Relaxed structures: CaCuO2

In CaCuO2, every Ca atom was replaced by Sr, Cd or Pb. Each began in the structure of CaCuO2, and the atoms and the lattice relaxed within its symmetry.

SrCuO2 (P4/mmm), relaxed in LDA (GPAW):
{"group": "P4/mmm", "cell": {"a": 3.852, "c": 3.381}, "sites": [["Cu", "1a", 0, 0, 0], ["O", "2f", 0, 0.5, 0], ["Sr", "1d", 0.5, 0.5, 0.5]]}

CdCuO2 (P4/mmm), unstable to distortion according to a learned potential, relaxed in LDA (GPAW) (doubtful):
{"group": "P4/mmm", "cell": {"a": 3.791, "c": 3.04}, "sites": [["Cd", "1d", 0.5, 0.5, 0.5], ["Cu", "1a", 0, 0, 0], ["O", "2f", 0, 0.5, 0]]}

CdCuO2 (P4/mmm), held on the lattice of CaCuO2, relaxed in LDA (GPAW):
{"group": "P4/mmm", "cell": {"a": 3.786, "c": 3.097}, "sites": [["Cd", "1d", 0.5, 0.5, 0.5], ["Cu", "1a", 0, 0, 0], ["O", "2f", 0, 0.5, 0]]}
